Trigonal AgNa2BiBr6 from first principles

AgNa2BiBr6 was built from KNa2BiBr6 (R3) by replacing K by Ag.

r2SCAN: meta-GGA DFT (our DFT code), gave the structure
HSE06: hybrid DFT (VASP), at the r2SCAN geometry
PBEsol: plane-wave DFT (our DFT code), relaxed for itself

Computing times, on virtual CPUs of a shared AMD EPYC server
Method | k-points | One run
r2SCAN (our DFT code) | 4×4×4 | 63 s on 1 CPU
PBEsol (our DFT code) | 4×4×4 | 41 s on 1 CPU
r2SCAN+D3(BJ)-ATM (our DFT code) | 4×4×4 | 47 s on 2 CPUs
TASK (VASP) | 4×4×4 | not given
HSE06 (VASP) | 2×2×2 | not given
DD-PBE0 (VASP) | 2×2×2 | not given
One run is the wall time to compute the 10-atom cell from scratch, at fixed geometry with those k-points, plus any analysis of its bands, orbitals and charges, which differs between methods. One run of DD-PBE0 (VASP) leaves out the run for its permittivity.

Spin-orbit coupling is left out of the properties listed below, though the crystal holds Bi. The formation energy's elemental references include the Br2 molecule.

The crystal is trigonal (R3). Its primitive cell in extended XYZ format, in Å:
10
Lattice="3.6652 -2.1161 -6.5944 -3.6652 -2.1161 -6.5944 0 4.2322 -6.5944" pbc="T T T"
Na 0 0 -15.723
Na 0 0 -5.711
Ag 0 0 -19.593
Br -1.003 -2.208 -11.097
Br 2.414 0.235 -11.097
Br -1.41 1.973 -11.097
Br 1.069 1.999 -7.758
Br -2.266 -0.073 -7.758
Br 1.196 -1.925 -7.758
Bi 0 0 -9.562

Property | r2SCAN | HSE06 | PBEsol
Band gap (eV) | 2.67 | 3.28 | 2.08
Formation energy (eV/atom) | −1.252 | n/a | −1.101
Volume per atom (Å³) | 30.69 | n/a | 29.93
Mean static permittivity | 11.2 | n/a | 11.6
Bulk modulus (GPa) | n/a | n/a | 24
Harmonic-mean electron mass (m_e) | 0.770 | n/a | 0.728

In r2SCAN the gap is indirect; the valence edge is mainly Br p and Ag d; the conduction edge is mainly Bi p and Ag s. Local-orbital PBEsol in the program CP2K has no result, as its relaxation didn't settle in 14 steps.

At 0 K, r2SCAN finds no imaginary vibration at the zone centre.